Relaxed structures: TiCo3

Films of TiCo3 with (311) faces were cut to different thicknesses. Each has the bulk's composition, and bare surfaces. The in-plane lattice was held at the bulk's, and all atoms relaxed.

The (311) surface of TiCo3 (Pm-3m), 4.3 Å film, spin-polarized, relaxed in r2SCAN (doubtful):
16
Lattice="5.0721 0 0 -2.5361 8.4112 0 0 0 16.2081" pbc="T T F"
Co 1.245 2.01 6.502
Co 3.827 2.01 6.502
Ti 0 5.907 6.79
Co 2.536 6.436 7.056
Co -1.164 8.257 7.283
Co 1.164 8.257 7.283
Ti 2.536 4.008 7.407
Co 0 3.652 7.688
Co 2.536 1.701 8.52
Ti 0 1.344 8.801
Co -1.164 5.507 8.925
Co 1.164 5.507 8.925
Co 2.536 7.328 9.152
Ti 0 7.857 9.418
Co 1.291 3.343 9.706
Co 3.781 3.343 9.706

The (311) surface of TiCo3 (Pm-3m), 4.3 Å film, spin-polarized, relaxed in PBEsol (doubtful):
16
Lattice="5.0151 0 0 -2.5075 8.3165 0 0 0 16.2081" pbc="T T F"
Co 1.226 1.973 6.519
Co 3.789 1.973 6.519
Ti 0 5.875 6.852
Co 2.508 6.281 7.114
Co -1.164 8.161 7.269
Co 1.164 8.161 7.269
Ti 2.508 3.914 7.421
Co 0 3.621 7.685
Co 2.508 1.672 8.523
Ti 0 1.379 8.787
Co -1.164 5.448 8.939
Co 1.164 5.448 8.939
Co 2.508 7.328 9.094
Ti 0 7.734 9.357
Co 1.281 3.319 9.689
Co 3.734 3.319 9.689

The (311) surface of TiCo3 (Pm-3m), 5.3 Å film, spin-polarized, relaxed in r2SCAN (doubtful):
20
Lattice="5.0721 0 0 -2.5361 8.4112 0 0 0 17.2775" pbc="T T F"
Ti 0 5.976 6.488
Co 1.254 1.801 6.571
Co 3.818 1.801 6.571
Co 2.536 6.329 6.699
Ti 2.536 3.914 7.432
Co 0 3.8 7.548
Co -1.213 8.028 7.527
Co 1.213 8.028 7.527
Ti 0 1.529 8.639
Co 2.536 1.529 8.639
Co -1.268 5.735 8.639
Co 1.268 5.735 8.639
Co 2.536 7.67 9.729
Co 1.323 3.442 9.751
Co 3.749 3.442 9.751
Ti 0 7.556 9.846
Co 0 5.141 10.579
Co 1.254 1.258 10.706
Co 3.818 1.258 10.706
Ti 2.536 5.494 10.79

The (311) surface of TiCo3 (Pm-3m), 5.3 Å film, spin-polarized, relaxed in PBEsol:
20
Lattice="5.0151 0 0 -2.5075 8.3165 0 0 0 17.2775" pbc="T T F"
Co 1.256 1.809 6.598
Co 3.759 1.809 6.598
Ti 0 5.878 6.568
Co 2.508 6.237 6.711
Ti 2.508 3.802 7.548
Co -1.191 7.945 7.511
Co 1.191 7.945 7.511
Co 0 3.744 7.567
Ti 0 1.512 8.639
Co 2.508 1.512 8.639
Co -1.254 5.67 8.639
Co 1.254 5.67 8.639
Ti 0 7.539 9.729
Co 2.508 7.597 9.71
Co 1.317 3.395 9.767
Co 3.698 3.395 9.767
Co 0 5.104 10.566
Co 1.256 1.215 10.679
Co 3.759 1.215 10.679
Ti 2.508 5.462 10.709

The (311) surface of TiCo3 (Pm-3m), 6.4 Å film, spin-polarized, relaxed in r2SCAN (doubtful):
24
Lattice="5.0721 0 0 -2.5361 8.4112 0 0 0 18.3468" pbc="T T F"
Ti 0 5.911 6.496
Co 1.249 1.817 6.59
Co 3.823 1.817 6.59
Co 2.536 6.349 6.751
Ti 2.536 3.911 7.448
Co -1.202 8.059 7.454
Co 1.202 8.059 7.454
Co 0 3.761 7.573
Co -1.234 5.698 8.632
Co 1.234 5.698 8.632
Ti 0 1.476 8.713
Co 2.536 1.624 8.663
Ti 0 7.699 9.634
Co 1.234 3.478 9.715
Co 3.838 3.478 9.715
Co 2.536 7.552 9.683
Co 0 5.415 10.774
Co 1.202 1.117 10.893
Co 3.87 1.117 10.893
Ti 2.536 5.265 10.899
Co 2.536 2.827 11.596
Co -1.249 7.359 11.756
Co 1.249 7.359 11.756
Ti 0 3.265 11.851

The (311) surface of TiCo3 (Pm-3m), 6.4 Å film, spin-polarized, relaxed in PBEsol:
24
Lattice="5.0151 0 0 -2.5075 8.3165 0 0 0 18.3468" pbc="T T F"
Co 1.259 1.807 6.627
Co 3.756 1.807 6.627
Ti 0 5.855 6.571
Co 2.508 6.264 6.776
Co 0 3.694 7.54
Ti 2.508 3.819 7.5
Co -1.187 7.988 7.472
Co 1.187 7.988 7.472
Co -1.227 5.618 8.629
Co 1.227 5.618 8.629
Ti 0 1.485 8.75
Co 2.508 1.594 8.69
Ti 0 7.587 9.597
Co 1.227 3.455 9.718
Co 3.788 3.455 9.718
Co 2.508 7.479 9.656
Ti 2.508 5.254 10.847
Co 0 5.379 10.807
Co 1.187 1.084 10.875
Co 3.828 1.084 10.875
Co 2.508 2.808 11.571
Co -1.259 7.266 11.72
Co 1.259 7.266 11.72
Ti 0 3.218 11.775
